Relaxed structures: FeMn2S4

In FeMn2S4, one Mn atom in 8 (6-fold site) was replaced by Zn or Ge. All runs used one cell of 28 atoms, in which the atoms and the lattice relaxed.

Zn substituting for Mn (6-fold site) in FeMn2S4 (Cm), 1 in 8, spin-polarized, relaxed in PBEsol (doubtful):
28
Lattice="-6.816 0 -0.0872 0 -6.7583 0 0.1228 0 9.5283" pbc="T T T"
S -1.549 -1.69 0.036
Mn -3.514 -5.069 1.122
S -0.084 -3.313 2.203
S -0.084 -0.066 2.203
Zn -5.12 -1.69 2.32
Mn -1.761 -1.69 2.405
S -3.325 -3.347 2.496
S -3.325 -0.032 2.496
Mn -6.741 -5.069 3.495
Fe -3.302 -6.725 4.744
S -4.826 -5.069 4.727
Fe -3.302 -3.412 4.744
S -1.814 -1.69 4.712
S -4.766 -1.69 4.753
S -1.783 -5.069 4.879
Mn -6.715 -1.69 5.819
S -3.224 -6.628 6.999
Mn -4.926 -5.069 7.004
S -3.224 -3.51 6.999
S -6.646 -6.63 7.162
Mn -1.509 -5.069 7.203
S -6.646 -3.507 7.162
Mn -3.34 -1.69 8.349
S -5.232 -5.069 9.328
S -5.3 -1.69 9.423
Fe 0.037 -6.716 9.486
S -1.477 -5.069 9.479
Fe 0.037 -3.422 9.486

Zn substituting for Mn (6-fold site) in FeMn2S4 (Cm), 1 in 8, spin-polarized, relaxed in r2SCAN (doubtful):
28
Lattice="-7.0622 0 0.0031 0 -7.0349 0 -0.0038 0 9.8998" pbc="T T T"
S -1.549 -1.759 0.096
Mn -3.537 -5.276 1.249
S -0.1 -3.415 2.287
S -0.1 -0.102 2.287
Zn -5.333 -1.759 2.476
Mn -1.815 -1.759 2.491
S -3.514 -3.406 2.65
S -3.514 -0.112 2.65
Mn -7.029 -5.276 3.696
S -5.044 -1.759 4.945
S -1.95 -1.759 4.884
S -5.016 -5.276 4.953
Fe -3.49 -3.516 4.966
Fe -3.49 -0.002 4.966
S -1.944 -5.276 5.059
Mn -7.029 -1.759 6.194
S -3.436 -6.923 7.269
S -3.436 -3.63 7.269
Mn -5.274 -5.276 7.439
Mn -1.77 -5.276 7.394
S -0.054 -6.906 7.581
S -0.054 -3.646 7.581
Mn -3.543 -1.759 8.708
S -1.584 -5.276 9.785
Fe -0.034 -7.028 9.895
S -5.544 -5.276 9.896
Fe -0.034 -3.525 9.895
S -5.592 -1.759 9.873

Zn substituting for Mn (6-fold site) in FeMn2S4 (Cm), 1 in 8, spin-polarized, relaxed in HSE06 (doubtful):
28
Lattice="-7.1425 0 0.0032 0 -7.1024 0 -0.003 0 9.9478" pbc="T T T"
Fe -0.04 -7.099 0.004
S -5.656 -5.327 0.031
Fe -0.04 -3.554 0.004
S -1.556 -1.776 0.127
Mn -3.588 -5.327 1.25
S -0.117 -3.419 2.305
S -0.117 -0.132 2.305
Zn -5.386 -1.776 2.481
Mn -1.822 -1.776 2.497
S -3.528 -3.408 2.661
S -3.528 -0.143 2.661
Mn -7.116 -5.327 3.725
S -5.033 -5.327 4.93
S -1.986 -1.776 4.875
Fe -3.525 -3.546 4.975
S -5.067 -1.776 4.964
Fe -3.525 -0.005 4.975
S -1.994 -5.327 5.099
Mn -7.107 -1.776 6.223
S -3.439 -6.987 7.28
S -3.439 -3.667 7.28
Mn -1.783 -5.327 7.449
Mn -5.331 -5.327 7.467
S -0.088 -6.973 7.644
S -0.088 -3.68 7.644
Mn -3.59 -1.776 8.743
S -1.578 -5.327 9.83
S -5.681 -1.776 9.931

Ge substituting for Mn (6-fold site) in FeMn2S4 (Cm), 1 in 8, spin-polarized, relaxed in PBEsol:
28
Lattice="-6.8275 0 -0.0822 0 -6.7911 0 0.1156 0 9.5124" pbc="T T T"
S -1.55 -1.698 0.005
Mn -3.519 -5.093 1.083
S -0.062 -3.326 2.222
S -0.062 -0.07 2.222
Ge -5.094 -1.698 2.319
Mn -1.699 -1.698 2.335
S -3.307 -3.33 2.492
S -3.307 -0.066 2.492
Mn -6.754 -5.093 3.544
S -4.826 -5.093 4.725
S -4.783 -1.698 4.734
S -1.853 -1.698 4.664
Fe -3.345 -6.768 4.754
Fe -3.345 -3.419 4.754
S -1.826 -5.093 4.857
Mn 0.047 -1.698 5.882
S -3.253 -6.665 6.993
Mn -4.953 -5.093 7.001
S -3.253 -3.522 6.993
S -6.674 -6.67 7.16
Mn -1.536 -5.093 7.18
S -6.674 -3.517 7.16
Mn -3.345 -1.698 8.341
S -5.282 -5.093 9.326
S -5.317 -1.698 9.439
Fe 0.051 -6.784 9.49
S -1.437 -5.093 9.47
Fe 0.051 -3.403 9.49
